Relaxed structures: In6P2AsSb3

One point defect at a time was put into In6P2AsSb3: Sb-on-In antisite (site 1 of 6); Sb-on-In antisite (site 6 of 6); Sb vacancy (site 3 of 3). The perfect cell has 24 atoms. Its lattice was held, and the atoms relaxed.

In6P2AsSb3 (Pm), relaxed in r2SCAN (VASP):
{"group": "Pm", "cell": {"a": 7.687, "b": 4.428, "c": 10.85, "beta": 90.2}, "sites": [["As", "1b", 0.1655, 0.5, 0.4174], ["In", "1a", 0.322, 0, 0.3378], ["In", "1a", 0.6506, 0, 0.6745], ["In", "1a", 0.9827, 0, 0.0096], ["In", "1b", 0.1845, 0.5, 0.6651], ["In", "1b", 0.5172, 0.5, 0.9906], ["In", "1b", 0.843, 0.5, 0.3226], ["P", "1b", 0.5024, 0.5, 0.7501], ["P", "1b", 0.8322, 0.5, 0.0827], ["Sb", "1a", 0.3342, 0, 0.0805], ["Sb", "1a", 0.6668, 0, 0.4167], ["Sb", "1a", 0.9989, 0, 0.7523]]}

In6P2AsSb3 (Pm), relaxed in PBEsol (VASP):
{"group": "Pm", "cell": {"a": 7.65, "b": 4.404, "c": 10.798, "beta": 90.19}, "sites": [["As", "1b", 0.1653, 0.5, 0.4176], ["In", "1a", 0.3221, 0, 0.3376], ["In", "1a", 0.6506, 0, 0.6745], ["In", "1a", 0.9824, 0, 0.0098], ["In", "1b", 0.1849, 0.5, 0.6655], ["In", "1b", 0.5174, 0.5, 0.9903], ["In", "1b", 0.8428, 0.5, 0.3224], ["P", "1b", 0.5027, 0.5, 0.7501], ["P", "1b", 0.832, 0.5, 0.0826], ["Sb", "1a", 0.3341, 0, 0.0803], ["Sb", "1a", 0.6667, 0, 0.4168], ["Sb", "1a", 0.9989, 0, 0.7525]]}

A neutral Sb-on-In antisite (site 1 of 6) in In6P2AsSb3 (Pm), 24-atom cell, relaxed in r2SCAN (VASP):
24
Lattice="-7.6874 4.4285 0.0133 7.6874 4.4285 -0.0133 0.0188 -4.4285 -10.8504" pbc="T T T"
In 3.731 -2.198 -10.711
In 3.731 2.198 -10.711
Sb -0.005 4.428 -8.236
Sb 0.01 0 -8.122
P -3.862 2.235 -8.112
P 3.826 2.194 -8.125
In -4.993 0 -7.371
In 2.679 0 -7.273
In -1.425 2.213 -7.206
In 6.262 2.215 -7.219
Sb 2.596 4.428 -4.589
Sb 2.545 0 -4.473
As -1.249 2.247 -4.517
As 6.439 2.182 -4.531
In -2.436 0 -3.707
In -2.488 4.428 -3.634
In 1.231 2.262 -3.497
In 1.231 6.595 -3.497
P 1.348 2.384 -0.905
Sb 5.071 4.428 -0.907
P 1.348 6.473 -0.905
Sb -2.602 4.428 -0.839
Sb -7.49 4.428 -0.243
In 0.087 4.428 -0.052

A neutral Sb-on-In antisite (site 1 of 6) in In6P2AsSb3 (Pm), 24-atom cell, relaxed in PBEsol (VASP):
24
Lattice="-7.6502 4.4044 0.0124 7.6502 4.4044 -0.0124 0.0176 -4.4044 -10.7984" pbc="T T T"
In -3.929 2.195 -10.616
In 3.721 2.209 -10.629
Sb 0.003 4.404 -8.245
Sb 0.017 0 -8.07
P 3.813 2.182 -8.061
P -3.837 2.222 -8.049
In -4.971 0 -7.354
In 2.674 0 -7.235
In -1.408 2.212 -7.179
In 6.243 2.192 -7.192
Sb 2.56 4.404 -4.577
As -1.235 2.238 -4.5
As 6.415 2.167 -4.513
Sb 2.533 0 -4.448
In -2.436 0 -3.719
In -2.476 4.404 -3.623
In 1.227 2.243 -3.466
In 1.227 6.566 -3.466
P 1.346 2.336 -0.879
Sb 4.974 4.404 -0.929
P 1.346 6.472 -0.879
Sb -2.564 4.404 -0.837
Sb 0.145 0 -0.306
In 0.108 4.404 -0.037

A neutral Sb-on-In antisite (site 6 of 6) in In6P2AsSb3 (Pm), 24-atom cell, relaxed in r2SCAN (VASP):
24
Lattice="-7.6874 4.4285 0.0133 7.6874 4.4285 -0.0133 0.0188 -4.4285 -10.8504" pbc="T T T"
In 3.638 -2.214 -10.82
In 3.74 2.214 -10.769
P -4.156 2.214 -8.282
Sb -0.025 0.039 -8.168
P 3.822 2.214 -8.163
Sb -0.025 4.389 -8.168
In -5.036 -0.033 -7.317
In 2.651 0.033 -7.331
In 6.253 2.214 -7.206
Sb -1.619 2.214 -7.132
Sb 2.681 -0.022 -4.534
As 6.469 2.214 -4.53
Sb 2.681 4.451 -4.534
As -1.028 2.214 -4.38
In -2.357 0.041 -3.645
In -2.357 4.388 -3.645
In 1.269 6.643 -3.529
In 1.414 2.214 -3.433
P 1.235 2.214 -0.883
Sb 5.093 4.406 -0.88
Sb -2.594 4.451 -0.867
P 1.305 6.643 -0.919
In -7.58 4.398 -0.116
In 0.107 4.459 -0.129

A neutral Sb-on-In antisite (site 6 of 6) in In6P2AsSb3 (Pm), 24-atom cell, relaxed in PBEsol (VASP):
24
Lattice="-7.6502 4.4044 0.0124 7.6502 4.4044 -0.0124 0.0176 -4.4044 -10.7984" pbc="T T T"
In 3.63 -2.202 -10.745
In 3.727 2.202 -10.721
P -4.095 2.202 -8.19
Sb 0.013 0.005 -8.137
P 3.823 2.202 -8.127
Sb 0.013 4.399 -8.137
In -4.985 -0.049 -7.264
In 2.666 0.049 -7.276
Sb -1.569 2.202 -7.167
In 6.229 2.202 -7.166
Sb 2.63 -0.014 -4.498
As 6.425 2.202 -4.503
Sb 2.63 4.418 -4.498
As -1.1 2.202 -4.416
In -2.384 0.024 -3.629
In -2.384 4.38 -3.629
In 1.246 6.607 -3.498
In 1.347 2.202 -3.429
P 1.236 2.202 -0.882
Sb -2.574 4.429 -0.856
Sb 5.076 4.38 -0.869
P 1.305 6.607 -0.906
In -7.531 4.378 -0.124
In 0.12 4.431 -0.137

A neutral Sb vacancy (site 3 of 3) in In6P2AsSb3 (Pm), 24-atom cell, relaxed in r2SCAN (VASP):
23
Lattice="-7.6874 4.4285 0.0133 7.6874 4.4285 -0.0133 0.0188 -4.4285 -10.8504" pbc="T T T"
In 3.569 -2.289 -10.707
In 3.569 2.289 -10.707
Sb -0.064 4.428 -8.401
Sb -0.025 0 -8.15
P -3.879 2.233 -8.118
P 3.809 2.195 -8.131
In -5.056 0 -7.296
In 2.641 0 -7.287
In 6.281 2.178 -7.212
In -1.406 2.25 -7.199
Sb 2.578 0 -4.494
As -1.188 2.217 -4.492
As 6.499 2.212 -4.505
Sb 2.962 4.428 -4.419
In -2.425 4.428 -3.72
In 1.32 2.338 -3.566
In 1.32 6.519 -3.566
In -2.076 0 -3.116
P 1.22 2.232 -0.952
P 1.22 6.625 -0.952
Sb -2.601 4.428 -0.9
In -0.229 0 -0.532
In 0.11 4.428 -0.091

A neutral Sb vacancy (site 3 of 3) in In6P2AsSb3 (Pm), 24-atom cell, relaxed in PBEsol (VASP):
23
Lattice="-7.6502 4.4044 0.0124 7.6502 4.4044 -0.0124 0.0176 -4.4044 -10.7984" pbc="T T T"
In 3.537 -2.306 -10.648
In 3.537 2.306 -10.648
Sb -0.058 4.404 -8.365
Sb -0.029 0 -8.108
P -3.861 2.224 -8.077
P 3.789 2.181 -8.089
In -5.028 0 -7.271
In 2.625 0 -7.251
In -1.403 2.24 -7.164
In 6.247 2.164 -7.177
Sb 2.553 0 -4.469
As -1.186 2.198 -4.467
As 6.464 2.206 -4.479
Sb 2.977 4.404 -4.407
In -2.422 4.404 -3.712
In 1.316 2.339 -3.554
In 1.316 6.47 -3.554
In -2.06 0 -3.077
P 1.211 2.218 -0.954
P 1.211 6.591 -0.954
Sb -2.579 4.404 -0.905
In -0.225 0 -0.525
In 0.118 4.404 -0.088
